Relaxed structures from a DFT study of S on O's site in LiTaO3 (R3c)

They can include metastable forms and reference structures, such as a clean host or a free molecule. Learned potentials proposed many of the starting structures, and made any amorphous part.

A periodic cell (Li16O47STa16), relaxed in HSE06:
80
Lattice="5.1374 -8.8982 0 -5.1374 -8.8982 0 -5.1374 -2.9661 -9.201" pbc="T T T"
Li -2.585 -16.315 -9.164
Li -5.125 -11.868 -9.181
Li -2.547 -7.433 -9.137
Ta -5.136 -14.833 -8.481
Ta -7.693 -10.387 -8.491
Ta -2.534 -10.41 -8.463
Ta -5.143 -6.021 -8.518
O -1.518 -11.788 -7.643
O -1.941 -8.825 -7.559
O -4.404 -4.47 -7.608
O -4.166 -19.561 -7.545
O -4.124 -16.157 -7.525
O -6.76 -15.06 -7.512
O -1.627 -15.056 -7.525
O -4.502 -13.313 -7.522
O -6.672 -11.702 -7.535
O -4.167 -10.61 -7.493
O -7.074 -8.867 -7.502
O -4.128 -7.252 -7.516
Li -5.074 -17.848 -7.002
Li -7.619 -13.397 -6.886
Li -2.577 -13.368 -6.896
Li -5.108 -8.9 -6.855
Ta 0.09 -12.089 -6.29
Ta -2.59 -16.323 -6.176
Ta -5.151 -11.867 -6.194
Ta -2.525 -7.43 -6.143
O -0.982 -13.281 -5.266
S -0.995 -10.304 -5.308
O -3.578 -17.601 -5.182
O -3.204 -14.793 -5.22
O -6.158 -13.173 -5.227
O -3.534 -12.147 -5.218
O -5.741 -10.342 -5.206
O -3.616 -8.677 -5.209
O -6.085 -7.624 -5.203
O -3.206 -5.875 -5.235
O -3.488 -3.193 -5.237
O -0.942 -7.495 -5.117
Li -5.113 -14.761 -4.569
Li 2.527 -10.394 -4.581
Li -5.115 -5.963 -4.564
Li -3.016 -10.461 -4.473
Ta -2.556 -13.357 -3.887
Ta -5.177 -8.85 -3.872
Ta -2.556 -4.467 -3.874
Ta 0.025 -8.807 -3.775
O -1.641 -17.989 -2.896
O -1.552 -14.651 -2.909
O -4.189 -13.541 -2.912
O 0.936 -13.549 -2.921
O -1.963 -11.818 -2.919
O -4.121 -10.166 -2.922
O 1.013 -10.168 -2.892
O -4.498 -7.346 -2.919
O 0.728 -7.273 -2.895
O -1.552 -5.744 -2.899
O -1.952 -2.907 -2.937
O -1.565 -9.025 -2.767
Li -5.13 -11.833 -2.3
Li 0 -11.834 -2.337
Li -2.57 -7.393 -2.245
Li 2.612 -7.393 -2.213
Ta 0.009 -14.812 -1.58
Ta -2.561 -10.384 -1.569
Ta 2.579 -10.387 -1.564
Ta 0.041 -5.93 -1.567
O -0.998 -16.123 -0.63
O -0.621 -13.297 -0.618
O -3.571 -11.711 -0.642
O 1.573 -11.69 -0.61
O -0.932 -10.611 -0.6
O -3.198 -8.857 -0.616
O 1.94 -8.842 -0.627
O -0.978 -7.228 -0.611
O -3.492 -6.145 -0.61
O 1.645 -6.142 -0.589
O -0.653 -4.397 -0.635
O -0.918 -1.712 -0.638
Li -5.139 -8.904 -0.035

A periodic cell (Li16O47STa16, charge +4), relaxed in DD-RSH-CAM:
80
Lattice="5.1374 -8.8982 0 -5.1374 -8.8982 0 -5.1374 -2.9661 -9.201" pbc="T T T"
Li -2.64 -16.316 -9.143
Li -5.256 -11.947 -9.133
Ta -2.788 -10.403 -8.817
Ta -5.107 -14.844 -8.489
Ta -7.663 -10.359 -8.5
Ta -5.142 -6.023 -8.504
O -4.18 -19.55 -7.502
O -4.047 -16.105 -7.538
O -6.728 -15.23 -7.488
O -4.574 -13.32 -7.499
O -6.684 -11.681 -7.533
O -4.166 -10.607 -7.513
O -7.088 -8.861 -7.478
O -4.059 -7.266 -7.522
O -4.362 -4.5 -7.505
O -1.567 -15.05 -7.446
O -1.681 -11.617 -7.331
O -1.737 -9.231 -7.202
Li -4.879 -17.74 -7.021
Li -7.45 -13.443 -7.031
Li -5.11 -8.919 -6.851
Li -2.664 -13.432 -6.827
Ta 0.306 -12.077 -6.303
Ta -2.548 -16.311 -6.173
Ta -5.168 -11.837 -6.178
S -1.654 -10.469 -6.22
Ta -2.611 -7.344 -6.081
O -3.68 -17.61 -5.236
O -3.142 -14.771 -5.211
O -6.198 -13.168 -5.237
O -0.957 -12.977 -5.2
O -3.592 -12.153 -5.17
O -5.753 -10.324 -5.2
O -3.631 -8.667 -5.184
O -3.21 -5.863 -5.166
O -0.978 -7.724 -5.13
O -6.116 -7.634 -5.143
O -3.435 -3.114 -5.12
Li -5.096 -14.731 -4.772
Li -2.571 -19.181 -4.61
Li -0.04 -14.818 -4.486
Li -2.952 -10.44 -4.317
Ta -2.561 -13.318 -3.877
Ta -5.167 -8.869 -3.859
Ta -2.534 -4.434 -3.845
Ta 0.093 -8.73 -3.739
O 1.02 -10.196 -2.964
O -1.656 -18.03 -2.883
O -1.502 -14.597 -2.944
O -4.175 -13.574 -2.873
O 0.991 -13.575 -2.878
O -1.987 -11.77 -2.935
O -4.139 -10.151 -2.88
O -1.568 -9.158 -2.931
O -4.553 -7.369 -2.862
O -1.531 -5.777 -2.911
O 0.749 -7.328 -2.797
O -1.876 -2.949 -2.846
Li -2.418 -16.262 -2.595
Li -5.025 -11.821 -2.343
Li -0.012 -11.842 -2.339
Li -2.619 -7.474 -2.315
Ta 0.013 -14.797 -1.563
Ta 2.609 -10.471 -1.616
Ta -2.552 -10.368 -1.566
Ta -0.081 -5.852 -1.608
O -3.143 -8.807 -0.654
O -1.076 -16.119 -0.603
O -0.637 -13.307 -0.602
O 1.538 -11.679 -0.627
O -3.628 -11.648 -0.634
O -0.977 -10.638 -0.557
O 1.848 -8.886 -0.625
O -0.972 -7.195 -0.593
O -3.53 -6.151 -0.563
O -0.674 -4.384 -0.586
O 1.614 -6.016 -0.547
O -0.987 -1.665 -0.516
Li -5.083 -8.855 -0.357
Li -2.544 -13.167 -0.079

A periodic cell (Li16O47STa16, charge +3, net moment 1 μB), relaxed in DD-RSH-CAM:
80
Lattice="5.1374 -8.8982 0 -5.1374 -8.8982 0 -5.1374 -2.9661 -9.201" pbc="T T T"
Li -2.631 -16.312 -9.157
Li -5.237 -11.934 -9.163
Ta -2.665 -10.544 -8.643
Ta -5.119 -14.83 -8.486
Ta -7.654 -10.364 -8.502
Ta -5.131 -6.042 -8.52
O -4.042 -16.101 -7.558
O -1.525 -11.784 -7.588
O -4.153 -19.568 -7.522
O -6.731 -15.208 -7.481
O -1.556 -15.06 -7.457
O -4.563 -13.315 -7.501
O -6.661 -11.68 -7.538
O -4.139 -10.614 -7.459
O -7.087 -8.869 -7.473
O -4.045 -7.276 -7.53
O -4.34 -4.518 -7.548
Li -4.821 -17.778 -7.123
O -1.664 -9.218 -7.075
Li -7.488 -13.411 -6.992
Li -2.603 -13.374 -6.858
Li -5.093 -8.915 -6.844
Ta 0.214 -12.109 -6.366
Ta -2.561 -16.296 -6.173
Ta -5.174 -11.843 -6.168
Ta -2.61 -7.326 -6.069
S -1.429 -10.245 -5.864
O -3.69 -17.596 -5.259
O -3.161 -14.773 -5.206
O -6.214 -13.165 -5.241
O -0.982 -13.056 -5.224
O -3.595 -12.16 -5.166
O -5.752 -10.328 -5.184
O -3.651 -8.642 -5.184
O -3.24 -5.851 -5.163
O -3.509 -3.147 -5.158
O -6.123 -7.627 -5.147
O -0.995 -7.588 -5.064
Li -2.627 -19.228 -4.659
Li -5.119 -14.713 -4.66
Li -0.048 -14.805 -4.486
Li -3.065 -10.487 -4.359
Ta -2.551 -13.327 -3.883
Ta -5.189 -8.843 -3.846
Ta 0.066 -8.731 -3.768
Ta -2.543 -4.442 -3.839
O -1.98 -11.758 -2.963
O 1.014 -10.182 -2.974
O -1.658 -17.991 -2.854
O -1.504 -14.6 -2.929
O -4.149 -13.586 -2.852
O 0.98 -13.558 -2.868
O -4.151 -10.143 -2.882
O -1.559 -9.117 -2.876
O -4.537 -7.35 -2.871
O -1.506 -5.723 -2.889
O -1.897 -2.918 -2.888
O 0.748 -7.338 -2.812
Li -2.44 -16.245 -2.381
Li -5.052 -11.827 -2.319
Li -0.011 -11.832 -2.338
Li -2.573 -7.425 -2.298
Ta 0.017 -14.796 -1.555
Ta 2.603 -10.464 -1.627
Ta -2.563 -10.36 -1.576
Ta 0.021 -5.895 -1.552
O -3.612 -11.676 -0.655
O -1.056 -16.093 -0.599
O -0.636 -13.306 -0.592
O 1.531 -11.671 -0.637
O -0.979 -10.637 -0.567
O 1.876 -8.9 -0.595
O -3.159 -8.825 -0.638
O -0.976 -7.218 -0.608
O -3.517 -6.146 -0.561
O -0.649 -4.417 -0.576
O -0.97 -1.721 -0.568
O 1.644 -6.12 -0.493
Li -5.109 -8.863 -0.203
Li -2.554 -13.237 -0.094

A periodic cell (Li16O47STa16, charge +2), relaxed in DD-RSH-CAM:
80
Lattice="5.1374 -8.8982 0 -5.1374 -8.8982 0 -5.1374 -2.9661 -9.201" pbc="T T T"
Li -2.606 -16.31 -9.17
Li -5.218 -11.912 -9.176
Ta -2.591 -10.606 -8.577
Ta -5.12 -14.833 -8.492
Ta -7.678 -10.366 -8.493
Ta -5.119 -6.047 -8.527
O -1.494 -11.866 -7.712
O -4.044 -16.102 -7.566
O -4.362 -4.504 -7.583
O -4.16 -19.57 -7.527
O -6.739 -15.215 -7.506
O -1.56 -15.064 -7.485
O -4.563 -13.316 -7.51
O -6.659 -11.678 -7.545
O -4.121 -10.628 -7.454
O -7.088 -8.869 -7.479
O -4.037 -7.284 -7.541
Li -4.816 -17.78 -7.053
Li -7.538 -13.396 -6.964
O -1.624 -9.259 -6.956
Li -2.596 -13.384 -6.883
Li -5.085 -8.918 -6.865
Ta 0.134 -12.12 -6.363
Ta -2.555 -16.288 -6.173
Ta -5.176 -11.846 -6.174
Ta -2.587 -7.336 -6.066
S -1.23 -10.162 -5.624
O -3.661 -17.563 -5.257
O -6.226 -13.158 -5.25
O -3.166 -14.767 -5.215
O -1.001 -13.139 -5.241
O -3.596 -12.169 -5.176
O -5.75 -10.323 -5.196
O -3.642 -8.644 -5.181
O -6.103 -7.619 -5.164
O -3.249 -5.853 -5.182
O -3.555 -3.168 -5.186
O -0.987 -7.462 -5.048
Li 2.48 -10.346 -4.661
Li -5.119 -14.701 -4.599
Li -0.045 -14.811 -4.5
Li -3.061 -10.502 -4.406
Ta -2.562 -13.333 -3.878
Ta -5.187 -8.841 -3.853
Ta 0.016 -8.741 -3.802
Ta -2.554 -4.45 -3.847
O -1.966 -11.753 -2.979
O 0.992 -10.163 -2.99
O -1.657 -17.981 -2.867
O -1.521 -14.608 -2.915
O -4.155 -13.571 -2.86
O 0.957 -13.559 -2.884
O -4.143 -10.148 -2.902
O -4.538 -7.348 -2.876
O -1.523 -5.691 -2.879
O -1.935 -2.896 -2.932
O -1.564 -9.062 -2.814
O 0.726 -7.307 -2.85
Li -2.483 -16.254 -2.327
Li -5.086 -11.832 -2.305
Li -0.013 -11.829 -2.333
Li -2.567 -7.387 -2.264
Ta 0.017 -14.796 -1.564
Ta 2.591 -10.447 -1.636
Ta -2.566 -10.349 -1.58
Ta 0.061 -5.933 -1.534
O -3.598 -11.682 -0.665
O 1.524 -11.668 -0.652
O -1.044 -16.074 -0.582
O -0.635 -13.297 -0.608
O -0.978 -10.633 -0.574
O 1.894 -8.888 -0.613
O -3.181 -8.834 -0.625
O -0.985 -7.22 -0.607
O -3.51 -6.146 -0.58
O -0.629 -4.424 -0.587
O -0.965 -1.76 -0.631
O 1.654 -6.138 -0.493
Li -2.558 -13.253 -0.096
Li -5.14 -8.901 -0.134

A periodic cell (Li16O47STa16, charge +1, net moment 1 μB), relaxed in DD-RSH-CAM:
80
Lattice="5.1374 -8.8982 0 -5.1374 -8.8982 0 -5.1374 -2.9661 -9.201" pbc="T T T"
Li -7.677 -16.294 -9.164
Li -2.61 -16.311 -9.176
Li -5.131 -11.875 -9.19
Ta -5.136 -14.824 -8.495
Ta -7.699 -10.384 -8.489
Ta -2.531 -10.428 -8.457
Ta -5.138 -6.042 -8.54
O -1.485 -11.786 -7.644
O -4.358 -4.502 -7.613
O -4.177 -19.545 -7.501
O -4.087 -16.118 -7.54
O -6.739 -15.119 -7.51
O -1.584 -15.065 -7.505
O -4.536 -13.313 -7.526
O -6.684 -11.686 -7.529
O -4.15 -10.636 -7.483
O -7.095 -8.874 -7.488
O -4.09 -7.26 -7.542
O -1.886 -8.928 -7.435
Li -5.031 -17.776 -7.065
Li -7.562 -13.433 -6.899
Li -2.59 -13.36 -6.898
Li -5.106 -8.916 -6.86
Ta 0.139 -12.14 -6.368
Ta -2.585 -16.317 -6.181
Ta -5.17 -11.868 -6.201
Ta -2.551 -7.43 -6.144
O -0.972 -13.208 -5.268
O -3.624 -17.583 -5.205
O -3.174 -14.789 -5.211
O -6.181 -13.169 -5.238
O -3.567 -12.18 -5.219
S -1.093 -10.368 -5.231
O -5.719 -10.349 -5.196
O -3.641 -8.667 -5.213
O -6.104 -7.632 -5.192
O -3.182 -5.89 -5.221
O -3.516 -3.205 -5.225
O -0.952 -7.579 -5.115
Li -5.127 -14.752 -4.606
Li 2.515 -10.389 -4.598
Li -3.159 -10.477 -4.511
Li -5.12 -5.945 -4.548
Ta -2.566 -13.351 -3.886
Ta -5.193 -8.834 -3.867
Ta -2.546 -4.465 -3.865
Ta 0.05 -8.749 -3.75
O -1.957 -11.774 -2.971
O -1.645 -17.997 -2.891
O -1.535 -14.616 -2.914
O 0.96 -13.571 -2.909
O -4.161 -13.544 -2.881
O 1.008 -10.158 -2.921
O -4.121 -10.135 -2.918
O -4.521 -7.347 -2.908
O 0.755 -7.266 -2.859
O -1.52 -5.73 -2.9
O -1.959 -2.91 -2.933
O -1.527 -9.012 -2.748
Li -5.123 -11.818 -2.321
Li 0.009 -11.842 -2.327
Li -2.572 -7.379 -2.262
Li -2.489 -16.278 -2.202
Ta 0.007 -14.806 -1.578
Ta -2.563 -10.367 -1.582
Ta 2.576 -10.39 -1.572
Ta 0.05 -5.924 -1.543
O -3.582 -11.692 -0.667
O -1.02 -16.104 -0.635
O -0.613 -13.301 -0.613
O 1.554 -11.675 -0.625
O -0.955 -10.627 -0.597
O -3.186 -8.853 -0.609
O 1.956 -8.854 -0.617
O -0.985 -7.201 -0.592
O -3.512 -6.159 -0.59
O -0.65 -4.402 -0.62
O -0.938 -1.734 -0.628
O 1.638 -6.14 -0.542
Li -5.159 -8.897 -0.123

A periodic cell (Li16O47STa16), relaxed in DD-RSH-CAM:
80
Lattice="5.1374 -8.8982 0 -5.1374 -8.8982 0 -5.1374 -2.9661 -9.201" pbc="T T T"
Li -2.587 -16.317 -9.172
Li -5.125 -11.868 -9.19
Li -2.545 -7.435 -9.142
Ta -5.136 -14.833 -8.482
Ta -7.693 -10.39 -8.49
Ta -2.536 -10.411 -8.467
Ta -5.142 -6.022 -8.518
O -1.513 -11.773 -7.644
O -1.959 -8.825 -7.558
O -4.421 -4.474 -7.608
O -4.157 -19.576 -7.544
O -4.116 -16.141 -7.522
O -6.749 -15.073 -7.509
O -1.617 -15.072 -7.523
O -4.518 -13.315 -7.519
O -6.663 -11.687 -7.532
O -4.155 -10.626 -7.489
O -7.096 -8.87 -7.497
O -4.121 -7.238 -7.517
Li -5.072 -17.85 -7.016
Li -7.616 -13.403 -6.897
Li -2.578 -13.37 -6.906
Li -5.106 -8.9 -6.863
Ta 0.096 -12.104 -6.299
Ta -2.59 -16.322 -6.172
Ta -5.152 -11.87 -6.195
Ta -2.525 -7.424 -6.141
O -0.987 -13.271 -5.264
S -0.99 -10.297 -5.307
O -3.586 -17.583 -5.176
O -3.188 -14.792 -5.218
O -6.165 -13.159 -5.224
O -3.542 -12.159 -5.213
O -5.719 -10.343 -5.204
O -3.623 -8.662 -5.209
O -6.093 -7.64 -5.2
O -3.192 -5.875 -5.232
O -3.5 -3.21 -5.234
O -0.955 -7.498 -5.107
Li -5.113 -14.759 -4.579
Li 2.523 -10.394 -4.589
Li -5.117 -5.965 -4.574
Li -3.024 -10.465 -4.489
Ta -2.558 -13.359 -3.884
Ta -5.177 -8.85 -3.873
Ta -2.556 -4.469 -3.874
Ta 0.029 -8.795 -3.76
O -1.627 -18.005 -2.892
O -1.544 -14.634 -2.904
O -4.18 -13.553 -2.909
O 0.946 -13.566 -2.917
O -1.976 -11.821 -2.916
O -4.106 -10.153 -2.929
O 1.018 -10.15 -2.889
O -4.516 -7.348 -2.917
O 0.714 -7.269 -2.886
O -1.545 -5.727 -2.896
O -1.974 -2.907 -2.937
O -1.552 -9.03 -2.753
Li -5.13 -11.831 -2.31
Li 0.002 -11.834 -2.346
Li -2.569 -7.393 -2.251
Li 2.614 -7.392 -2.22
Ta 0.01 -14.814 -1.58
Ta -2.561 -10.384 -1.567
Ta 2.579 -10.385 -1.564
Ta 0.041 -5.931 -1.567
O -1.007 -16.108 -0.629
O -0.601 -13.301 -0.612
O -3.578 -11.695 -0.641
O 1.567 -11.674 -0.605
O -0.942 -10.627 -0.596
O -3.182 -8.859 -0.613
O 1.956 -8.842 -0.627
O -0.985 -7.21 -0.607
O -3.502 -6.162 -0.608
O 1.634 -6.153 -0.585
O -0.634 -4.397 -0.63
O -0.929 -1.725 -0.638
Li -5.141 -8.905 -0.044
